Relaxed structures: Cd5Zn5S2Te8

In Cd5Zn5S2Te8, one Zn atom in 10 (site 1 of 5) was replaced by Mg or Al. All runs used one cell of 40 atoms, in which the atoms and the lattice relaxed.

Mg substituting for Zn (site 1 of 5) in Cd5Zn5S2Te8 (P1), 1 in 10, relaxed in PBEsol:
40
Lattice="-8.6976 0.0003 -0.0019 4.3485 7.5624 -0.0017 -2.1783 -1.2223 -17.8077" pbc="T T T"
Cd -4.352 2.637 -17.606
Cd -0.004 2.581 -17.648
Cd -6.495 6.304 -17.462
Cd -2.213 6.304 -17.468
S -4.351 2.696 -15.089
S -0.004 2.678 -15.126
S -2.192 6.204 -14.961
S 2.183 6.205 -14.952
Cd -6.527 1.312 -14.473
Cd -2.177 1.315 -14.459
Zn -4.349 5.033 -14.422
Zn -0.006 5.019 -14.448
Te -4.347 4.982 -11.783
Te -0.007 4.977 -11.805
Te -6.526 1.383 -11.682
Te -2.175 1.39 -11.664
Zn -6.528 3.853 -10.861
Zn -2.176 3.858 -10.823
Cd -8.698 -0.025 -10.708
Cd -4.352 -0.03 -10.719
Te -6.528 3.91 -8.235
Te -2.175 3.921 -8.187
Te -8.698 -0.089 -7.932
Te -4.353 -0.091 -7.94
Cd -4.362 2.566 -7.138
Cd 0.007 2.567 -7.13
Zn -2.176 6.291 -7.068
Zn 2.171 6.269 -7.114
Te 2.173 6.22 -4.49
Te -2.175 6.304 -4.433
Te -4.409 2.562 -4.349
Te 0.06 2.562 -4.343
Zn -4.351 5.065 -3.566
Zn 0 5.065 -3.564
Zn -6.523 1.242 -3.505
Mg -2.175 1.222 -3.437
Te -4.353 5.086 -0.95
Te 0.004 5.085 -0.95
Te -6.525 1.239 -0.863
Te -2.173 1.255 -0.681

Al substituting for Zn (site 1 of 5) in Cd5Zn5S2Te8 (P1), 1 in 10, relaxed in PBEsol:
40
Lattice="-8.6974 0.007 -0.0065 4.3427 7.5728 -0.0019 -2.1868 -1.2168 -17.7988" pbc="T T T"
Cd -4.373 2.616 -17.593
Cd -0.025 2.584 -17.559
Cd -6.523 6.321 -17.472
Cd -2.229 6.313 -17.461
S -4.367 2.695 -15.103
S -0.016 2.696 -15.075
S -2.181 6.219 -14.975
S 2.156 6.215 -14.979
Cd -6.544 1.309 -14.488
Cd -2.202 1.302 -14.493
Zn -4.369 5.049 -14.476
Zn -0.013 5.051 -14.469
Te -4.355 4.997 -11.798
Te -0.001 4.998 -11.791
Te -6.521 1.412 -11.665
Te -2.175 1.407 -11.669
Zn -2.179 3.877 -10.852
Zn -6.53 3.88 -10.838
Cd -8.699 -0.012 -10.747
Cd -4.348 -0.014 -10.735
Te -6.53 3.94 -8.17
Te -2.18 3.946 -8.189
Te -8.696 -0.078 -7.94
Te -4.351 -0.081 -7.931
Cd -4.345 2.573 -7.154
Cd -0.021 2.566 -7.148
Zn -2.184 6.312 -7.084
Zn 2.167 6.316 -7.099
Te -2.178 6.32 -4.437
Te 2.174 6.284 -4.425
Te 0.017 2.543 -4.308
Te -4.381 2.557 -4.317
Al -2.189 1.247 -3.497
Zn -4.319 5.098 -3.509
Zn -0.038 5.093 -3.508
Zn -6.527 1.206 -3.448
Te -2.184 1.24 -0.854
Te -4.37 5.075 -0.924
Te 0.002 5.072 -0.922
Te -6.527 1.257 -0.84
